Relaxed structures: LiTaO3

Biaxial strain was applied to LiTaO3 in the (100) plane. Positive strain is tensile. Indices refer to the conventional cell of the ordered crystal (C2/c). The atoms and the rest of the lattice relaxed, so that the only stress is the imposed one.

LiTaO3 (C2/c), -1% biaxial strain in the (100) plane, relaxed in PBE (VASP):
{"group": "C2/c", "cell": {"a": 5.648, "b": 8.784, "c": 9.883, "beta": 93.49}, "sites": [["Li", "4e", 0, 0.2583, 0.25], ["Li", "4e", 0, 0.368, 0.75], ["O", "8f", 0.0594, 0.4526, 0.1168], ["O", "8f", 0.0768, 0.0795, 0.1006], ["O", "8f", 0.1924, 0.2497, 0.6247], ["Ta", "8f", 0.2478, 0.0733, 0.5068]]}

LiTaO3 (C2/c), -2% biaxial strain in the (100) plane, relaxed in PBE (VASP):
{"group": "C2/c", "cell": {"a": 5.687, "b": 8.695, "c": 9.783, "beta": 93.48}, "sites": [["Li", "4e", 0, 0.2575, 0.25], ["Li", "4e", 0, 0.3667, 0.75], ["O", "8f", 0.0588, 0.4508, 0.1172], ["O", "8f", 0.0763, 0.0813, 0.1009], ["O", "8f", 0.1924, 0.2495, 0.6259], ["Ta", "8f", 0.2477, 0.072, 0.5064]]}

LiTaO3 (C2/c), -3% biaxial strain in the (100) plane, relaxed in PBE (VASP):
{"group": "C2/c", "cell": {"a": 5.727, "b": 8.606, "c": 9.683, "beta": 93.49}, "sites": [["Li", "4e", 0, 0.2571, 0.25], ["Li", "4e", 0, 0.3655, 0.75], ["O", "8f", 0.0581, 0.4492, 0.1175], ["O", "8f", 0.0758, 0.0829, 0.1012], ["O", "8f", 0.1928, 0.2493, 0.6272], ["Ta", "8f", 0.2476, 0.0707, 0.5058]]}

LiTaO3 (C2/c), -3% biaxial strain in the (100) plane, other dimensions held, relaxed in PBE (VASP):
{"group": "C2/c", "cell": {"a": 5.61, "b": 8.606, "c": 9.683, "beta": 93.45}, "sites": [["Li", "4e", 0, 0.256, 0.25], ["Li", "4e", 0, 0.3696, 0.75], ["O", "8f", 0.0614, 0.4467, 0.1178], ["O", "8f", 0.0773, 0.0829, 0.1031], ["O", "8f", 0.1864, 0.25, 0.6269], ["Ta", "8f", 0.2476, 0.0722, 0.5066]]}
